Relaxed structures: Hf2TiS6

In Hf2TiS6, every S atom was replaced by O, Se or Te. Each began in the structure of Hf2TiS6, and the atoms and the lattice relaxed within its symmetry.

Hf2TiS6 (P-3m1), relaxed in r2SCAN+D3(BJ) (our DFT code):
{"group": "P-3m1", "cell": {"a": 3.563, "c": 17.431}, "sites": [["Hf", "2c", 0, 0, 0.3302], ["S", "2d", "1/3", "2/3", 0.0768], ["S", "2d", "1/3", "2/3", 0.4142], ["S", "2d", "1/3", "2/3", 0.7539], ["Ti", "1a", 0, 0, 0]]}

Hf2TiS6 (P-3m1), relaxed in vdW-DF3-opt1 (Quantum ESPRESSO):
{"group": "P-3m1", "cell": {"a": 3.533, "c": 17.176}, "sites": [["Hf", "2c", 0, 0, 0.3303], ["S", "2d", "1/3", "2/3", 0.0788], ["S", "2d", "1/3", "2/3", 0.4165], ["S", "2d", "1/3", "2/3", 0.756], ["Ti", "1a", 0, 0, 0]]}

Hf2TiS6 (P-3m1), relaxed in vdW-DF-cx (VASP):
{"group": "P-3m1", "cell": {"a": 3.529, "c": 17.225}, "sites": [["Hf", "2c", 0, 0, 0.3302], ["S", "2d", "1/3", "2/3", 0.079], ["S", "2d", "1/3", "2/3", 0.4165], ["S", "2d", "1/3", "2/3", 0.7561], ["Ti", "1a", 0, 0, 0]]}

Hf2TiS6 (P-3m1), relaxed in HSE06+D3(BJ) (our DFT code):
{"group": "P-3m1", "cell": {"a": 3.525, "c": 16.849}, "sites": [["Hf", "2c", 0, 0, 0.33], ["S", "2d", "1/3", "2/3", 0.0792], ["S", "2d", "1/3", "2/3", 0.4175], ["S", "2d", "1/3", "2/3", 0.7575], ["Ti", "1a", 0, 0, 0]]}

Hf2TiS6 (P-3m1), relaxed in rev-vdW-DF2 (CP2K):
{"group": "P-3m1", "cell": {"a": 3.54, "c": 17.092}, "sites": [["Hf", "2c", 0, 0, 0.3314], ["S", "2d", "1/3", "2/3", 0.0797], ["S", "2d", "1/3", "2/3", 0.4177], ["S", "2d", "1/3", "2/3", 0.7549], ["Ti", "1a", 0, 0, 0]]}

Hf2TiO6 (P-3m1), unstable to distortion according to a learned potential, relaxed in r2SCAN+D3(BJ) (our DFT code):
{"group": "P-3m1", "cell": {"a": 3.153, "c": 13.746}, "sites": [["Hf", "2c", 0, 0, 0.3299], ["O", "2d", "1/3", "2/3", 0.064], ["O", "2d", "1/3", "2/3", 0.4023], ["O", "2d", "1/3", "2/3", 0.7424], ["Ti", "1a", 0, 0, 0]]}

Hf2TiO6 (P-3m1), unstable to distortion according to a learned potential, relaxed in rVV10 (our DFT code):
{"group": "P-3m1", "cell": {"a": 3.196, "c": 13.664}, "sites": [["Hf", "2c", 0, 0, 0.3305], ["O", "2d", "1/3", "2/3", 0.0652], ["O", "2d", "1/3", "2/3", 0.4042], ["O", "2d", "1/3", "2/3", 0.7432], ["Ti", "1a", 0, 0, 0]]}

Hf2TiO6 (P-3m1), unstable to distortion according to a learned potential, relaxed in vdW-DF-cx (VASP):
{"group": "P-3m1", "cell": {"a": 3.147, "c": 13.862}, "sites": [["Hf", "2c", 0, 0, 0.3307], ["O", "2d", "1/3", "2/3", 0.0645], ["O", "2d", "1/3", "2/3", 0.4027], ["O", "2d", "1/3", "2/3", 0.7413], ["Ti", "1a", 0, 0, 0]]}

Hf2TiO6 (P-3m1), unstable to distortion according to a learned potential, relaxed in HSE06+D3(BJ) (our DFT code):
{"group": "P-3m1", "cell": {"a": 3.143, "c": 13.455}, "sites": [["Hf", "2c", 0, 0, 0.3297], ["O", "2d", "1/3", "2/3", 0.0644], ["O", "2d", "1/3", "2/3", 0.4034], ["O", "2d", "1/3", "2/3", 0.7439], ["Ti", "1a", 0, 0, 0]]}

Hf2TiSe6 (P-3m1), relaxed in r2SCAN+D3(BJ) (our DFT code):
{"group": "P-3m1", "cell": {"a": 3.69, "c": 18.415}, "sites": [["Hf", "2c", 0, 0, 0.3303], ["Se", "2d", "1/3", "2/3", 0.0791], ["Se", "2d", "1/3", "2/3", 0.4163], ["Se", "2d", "1/3", "2/3", 0.7556], ["Ti", "1a", 0, 0, 0]]}

Hf2TiSe6 (P-3m1), relaxed in rVV10 (our DFT code):
{"group": "P-3m1", "cell": {"a": 3.733, "c": 18.424}, "sites": [["Hf", "2c", 0, 0, 0.3305], ["Se", "2d", "1/3", "2/3", 0.0807], ["Se", "2d", "1/3", "2/3", 0.4182], ["Se", "2d", "1/3", "2/3", 0.7571], ["Ti", "1a", 0, 0, 0]]}

Hf2TiSe6 (P-3m1), relaxed in vdW-DF-cx (VASP):
{"group": "P-3m1", "cell": {"a": 3.646, "c": 18.136}, "sites": [["Hf", "2c", 0, 0, 0.3303], ["Se", "2d", "1/3", "2/3", 0.0822], ["Se", "2d", "1/3", "2/3", 0.4193], ["Se", "2d", "1/3", "2/3", 0.7586], ["Ti", "1a", 0, 0, 0]]}

Hf2TiSe6 (P-3m1), relaxed in HSE06+D3(BJ) (our DFT code):
{"group": "P-3m1", "cell": {"a": 3.638, "c": 17.733}, "sites": [["Hf", "2c", 0, 0, 0.3302], ["Se", "2d", "1/3", "2/3", 0.0821], ["Se", "2d", "1/3", "2/3", 0.4203], ["Se", "2d", "1/3", "2/3", 0.7599], ["Ti", "1a", 0, 0, 0]]}

Hf2TiTe6 (P-3m1), relaxed in vdW-DF3-opt1 (Quantum ESPRESSO):
{"group": "P-3m1", "cell": {"a": 3.858, "c": 19.663}, "sites": [["Hf", "2c", 0, 0, 0.3301], ["Te", "2d", "1/3", "2/3", 0.0845], ["Te", "2d", "1/3", "2/3", 0.4215], ["Te", "2d", "1/3", "2/3", 0.7613], ["Ti", "1a", 0, 0, 0]]}

Hf2TiTe6 (P-3m1), relaxed in vdW-DF-cx (VASP):
{"group": "P-3m1", "cell": {"a": 3.837, "c": 19.603}, "sites": [["Hf", "2c", 0, 0, 0.3305], ["Te", "2d", "1/3", "2/3", 0.0853], ["Te", "2d", "1/3", "2/3", 0.4229], ["Te", "2d", "1/3", "2/3", 0.7619], ["Ti", "1a", 0, 0, 0]]}

Hf2TiTe6 (P-3m1), relaxed in rev-vdW-DF2 (CP2K):
{"group": "P-3m1", "cell": {"a": 3.921, "c": 20.128}, "sites": [["Hf", "2c", 0, 0, 0.3308], ["Te", "2d", "1/3", "2/3", 0.0828], ["Te", "2d", "1/3", "2/3", 0.4199], ["Te", "2d", "1/3", "2/3", 0.7581], ["Ti", "1a", 0, 0, 0]]}

Hf2TiSe6 (P-3m1), held on the lattice of Hf2TiS6, relaxed in r2SCAN+D3(BJ) (our DFT code):
{"group": "P-3m1", "cell": {"a": 3.564, "c": 17.429}, "sites": [["Hf", "2c", 0, 0, 0.3303], ["Se", "2d", "1/3", "2/3", 0.0851], ["Se", "2d", "1/3", "2/3", 0.4229], ["Se", "2d", "1/3", "2/3", 0.7623], ["Ti", "1a", 0, 0, 0]]}

Hf2TiSe6 (P-3m1), held on the lattice of Hf2TiS6, relaxed in rVV10 (our DFT code):
{"group": "P-3m1", "cell": {"a": 3.603, "c": 17.394}, "sites": [["Hf", "2c", 0, 0, 0.3303], ["Se", "2d", "1/3", "2/3", 0.0864], ["Se", "2d", "1/3", "2/3", 0.4246], ["Se", "2d", "1/3", "2/3", 0.764], ["Ti", "1a", 0, 0, 0]]}

Hf2TiSe6 (P-3m1), held on the lattice of Hf2TiS6, relaxed in vdW-DF-cx (VASP):
{"group": "P-3m1", "cell": {"a": 3.53, "c": 17.218}, "sites": [["Hf", "2c", 0, 0, 0.3304], ["Se", "2d", "1/3", "2/3", 0.0875], ["Se", "2d", "1/3", "2/3", 0.4257], ["Se", "2d", "1/3", "2/3", 0.7651], ["Ti", "1a", 0, 0, 0]]}

Hf2TiSe6 (P-3m1), held on the lattice of Hf2TiS6, relaxed in HSE06+D3(BJ) (our DFT code):
{"group": "P-3m1", "cell": {"a": 3.525, "c": 16.848}, "sites": [["Hf", "2c", 0, 0, 0.3301], ["Se", "2d", "1/3", "2/3", 0.0872], ["Se", "2d", "1/3", "2/3", 0.4261], ["Se", "2d", "1/3", "2/3", 0.766], ["Ti", "1a", 0, 0, 0]]}
